Relaxed structures: Ba2TiPbO6

In Ba2TiPbO6, every Ti atom was replaced by Zr, Sn or Hf. Each began in the structure of Ba2TiPbO6, and the atoms and the lattice relaxed within its symmetry.

Ba2TiPbO6 (P4/mmm), unstable to distortion according to a learned potential, relaxed in PBE (VASP):
{"group": "P4/mmm", "cell": {"a": 5.888, "c": 4.209}, "sites": [["Ba", "2e", 0, 0.5, 0.5], ["O", "1b", 0, 0, 0.5], ["O", "1d", 0.5, 0.5, 0.5], ["O", "4j", 0.2366, 0.2366, 0], ["Pb", "1c", 0.5, 0.5, 0], ["Ti", "1a", 0, 0, 0]]}

Ba2TiPbO6 (P4/mmm), unstable to distortion according to a learned potential, relaxed in PBEsol+U (Quantum ESPRESSO):
{"group": "P4/mmm", "cell": {"a": 5.83, "c": 4.156}, "sites": [["Ba", "2e", 0, 0.5, 0.5], ["O", "1b", 0, 0, 0.5], ["O", "1d", 0.5, 0.5, 0.5], ["O", "4j", 0.2381, 0.2381, 0], ["Pb", "1c", 0.5, 0.5, 0], ["Ti", "1a", 0, 0, 0]]}

Ba2TiPbO6 (P4/mmm), unstable to distortion according to a learned potential, relaxed in vdW-DF-cx (SIESTA):
{"group": "P4/mmm", "cell": {"a": 5.85, "c": 4.188}, "sites": [["Ba", "2e", 0, 0.5, 0.5], ["O", "1b", 0, 0, 0.5], ["O", "1d", 0.5, 0.5, 0.5], ["O", "4j", 0.2359, 0.2359, 0], ["Pb", "1c", 0.5, 0.5, 0], ["Ti", "1a", 0, 0, 0]]}

Ba2ZrPbO6 (P4/mmm), relaxed in vdW-DF-cx (SIESTA):
{"group": "P4/mmm", "cell": {"a": 6.004, "c": 4.269}, "sites": [["Ba", "2e", 0, 0.5, 0.5], ["O", "1b", 0, 0, 0.5], ["O", "1d", 0.5, 0.5, 0.5], ["O", "4j", 0.2439, 0.2439, 0], ["Pb", "1c", 0.5, 0.5, 0], ["Zr", "1a", 0, 0, 0]]}

Ba2SnPbO6 (P4/mmm), unstable to distortion according to a learned potential, relaxed in vdW-DF-cx (SIESTA):
{"group": "P4/mmm", "cell": {"a": 6.008, "c": 4.248}, "sites": [["Ba", "2e", 0, 0.5, 0.5], ["O", "1b", 0, 0, 0.5], ["O", "1d", 0.5, 0.5, 0.5], ["O", "4j", 0.2439, 0.2439, 0], ["Pb", "1c", 0.5, 0.5, 0], ["Sn", "1a", 0, 0, 0]]}

Ba2HfPbO6 (P4/mmm), relaxed in PBEsol+U (Quantum ESPRESSO):
{"group": "P4/mmm", "cell": {"a": 5.953, "c": 4.223}, "sites": [["Ba", "2e", 0, 0.5, 0.5], ["Hf", "1a", 0, 0, 0], ["O", "1b", 0, 0, 0.5], ["O", "1d", 0.5, 0.5, 0.5], ["O", "4j", 0.2443, 0.2443, 0], ["Pb", "1c", 0.5, 0.5, 0]]}

Ba2HfPbO6 (P4/mmm), relaxed in vdW-DF-cx (SIESTA):
{"group": "P4/mmm", "cell": {"a": 5.987, "c": 4.25}, "sites": [["Ba", "2e", 0, 0.5, 0.5], ["Hf", "1a", 0, 0, 0], ["O", "1b", 0, 0, 0.5], ["O", "1d", 0.5, 0.5, 0.5], ["O", "4j", 0.2429, 0.2429, 0], ["Pb", "1c", 0.5, 0.5, 0]]}

Ba2ZrPbO6 (P4/mmm), held on the lattice of Ba2TiPbO6, relaxed in PBE (VASP):
{"group": "P4/mmm", "cell": {"a": 5.888, "c": 4.209}, "sites": [["Ba", "2e", 0, 0.5, 0.5], ["O", "1b", 0, 0, 0.5], ["O", "1d", 0.5, 0.5, 0.5], ["O", "4j", 0.2453, 0.2453, 0], ["Pb", "1c", 0.5, 0.5, 0], ["Zr", "1a", 0, 0, 0]]}

Ba2ZrPbO6 (P4/mmm), held on the lattice of Ba2TiPbO6, relaxed in vdW-DF-cx (SIESTA):
{"group": "P4/mmm", "cell": {"a": 5.85, "c": 4.188}, "sites": [["Ba", "2e", 0, 0.5, 0.5], ["O", "1b", 0, 0, 0.5], ["O", "1d", 0.5, 0.5, 0.5], ["O", "4j", 0.2447, 0.2447, 0], ["Pb", "1c", 0.5, 0.5, 0], ["Zr", "1a", 0, 0, 0]]}
